Y2PdGe (P21/m)

The starting structure is a calculated one from the Alexandria database (agm003628634).

The geometry is from r2SCAN (our DFT code, 500 eV cutoff) under symmetry constraints. Single-point runs followed with the hybrid HSE06 (our DFT code). Values from PBEsol (our DFT code) and the machine-learned potential PET-MAD-S 1.6 follow a separate relaxation.

Computing times, on virtual CPUs of a shared AMD EPYC server
Method | k-points | One run
r2SCAN (our DFT code) | 7×9×5 | 2.1 min on 1 CPU
r2SCAN (VASP) | 7×9×5 | not given
PBEsol (our DFT code) | 7×9×5 | 72 s on 1 CPU
r2SCAN+SOC (our DFT code) | 7×9×5 | 1.9 min on 4 CPUs
MGGAC (VASP) | 7×9×5 | not given
HSE06 (our DFT code) | 7×9×5 | 88 s on 8 CPUs
HSEsol (our DFT code) | 7×9×5 | 82 s on 8 CPUs
PET-MAD-S 1.6 | n/a | under 1 s on 1 CPU
One run is the wall time to compute the 8-atom cell from scratch, at fixed geometry with those k-points, plus any analysis of its bands, orbitals and charges, which differs between methods.

HSE06 tends to make a metal's bands too wide and its moments too large, so a GGA is often nearer to measurement. The density of states is a broadened average over interpolated bands, and can be 20% or more from the value at the Fermi level itself.

The crystal is monoclinic (P21/m). Its primitive cell in fractional coordinates:
a, b, c = 5.84, 4.309, 7.788 Å; α, β, γ = 90°, 110.08°, 90°
Ge 0.6732 0.75 0.7943
Ge 0.3268 0.25 0.2057
Y 0.2222 0.75 0.4404
Y 0.7778 0.25 0.5596
Y 0.223 0.75 0.9177
Y 0.777 0.25 0.0823
Pd 0.6477 0.75 0.2878
Pd 0.3523 0.25 0.7122

At 0 K, PBEsol finds no imaginary vibration at the zone centre.

Property | r2SCAN | HSE06 | PBEsol | PET-MAD-S 1.6
Formation energy (eV/atom) | −0.999 | n/a | −0.932 | −1.003
Volume per atom (Å³) | 23.01 | n/a | 22.26 | 22.94
Bulk modulus (GPa) | n/a | n/a | 88 | 83
Density of states at E_F (states/eV per atom) | 0.26 | 0.16 | 0.43 | n/a
Shear modulus (GPa) | n/a | n/a | 42 | 39
Debye temperature from elasticity (K) | n/a | n/a | 298 | 289
Highest phonon at Γ (cm⁻¹) | n/a | n/a | 186 | 181

It has no band gap in r2SCAN. It has none in HSE06 or HSEsol either.